Tetragonal Cs2KRbSe2 from first principles

This crystal was modelled from CsRbTe (F-43m) by replacing 50% of the Rb by K in an ordered pattern, then replacing Te by Se.

Our DFT code relaxed the cell in r2SCAN, with our DFT code's soft PAW datasets, plane waves to 500 eV, Gaussian smearing of 0.02 eV. A copy was also relaxed with the hybrid HSE06 (VASP), PBEsol (our DFT code) and the hybrid HSE03+SOC (our DFT code).

Computing times, on virtual CPUs of a shared Intel Xeon server
Method | k-points | One run
r2SCAN (our DFT code) | 5×5×3 | 77 s on 1 CPU
PBEsol (our DFT code) | 5×5×3 | 48 s on 1 CPU
r2SCAN+rVV10 (our DFT code) | 5×5×3 | 49 s on 1 CPU
HSE06 (VASP) | 3×3×2 | not given
HSE03+SOC (our DFT code) | 3×3×2 | 6 min on 2 CPUs
One run is the wall time to compute the 6-atom cell from scratch, at fixed geometry with those k-points, plus any analysis of its bands, orbitals and charges, which differs between methods. Semilocal runs correct the energies, forces and stresses of HSE06 (VASP) and HSE03+SOC (our DFT code) for a coarse k-mesh, and a single run's time leaves them out.

HSE03 is the screened hybrid HSE with about the range that was first printed for it, which is shorter than HSE06's. The HSE06 k-mesh is coarse, which can put its gap about 0.05 eV off.

data_Cs2KRbSe2
_symmetry_space_group_name_H-M 'P-4m2'
_symmetry_Int_Tables_number 115
_cell_length_a 5.796
_cell_length_b 5.796
_cell_length_c 8.195
_cell_angle_alpha 90
_cell_angle_beta 90
_cell_angle_gamma 90
loop_
_atom_site_label
_atom_site_fract_x
_atom_site_fract_y
_atom_site_fract_z
K1 0 0 0.5
Rb1 0.5 0.5 0
Se1 0.5 0 0.2546
Cs1 0 0 0
Cs2 0.5 0.5 0.5

Property | Method and value
Band gap (eV) | r2SCAN gives 2.12, HSE06 gives 2.60, PBEsol gives 1.77, HSE03+SOC gives 2.34
Formation energy (eV/atom) | r2SCAN gives −1.258, HSE06 gives −1.153, PBEsol gives −1.066
Volume per atom (Å³) | r2SCAN gives 45.89, HSE06 gives 46.08, PBEsol gives 43.85, HSE03+SOC gives 46.11
Mean static permittivity | r2SCAN gives 6.4, PBEsol gives 6.8
Bulk modulus (GPa) | PBEsol gives 15, HSE03+SOC gives 14
Harmonic-mean electron mass (m_e) | r2SCAN gives 0.344, HSE06 gives 0.338, PBEsol gives 0.322, HSE03+SOC gives 0.340

In r2SCAN the gap is nearly direct; the valence edge is mainly Se p.

At 0 K, r2SCAN finds no imaginary vibration at the zone centre.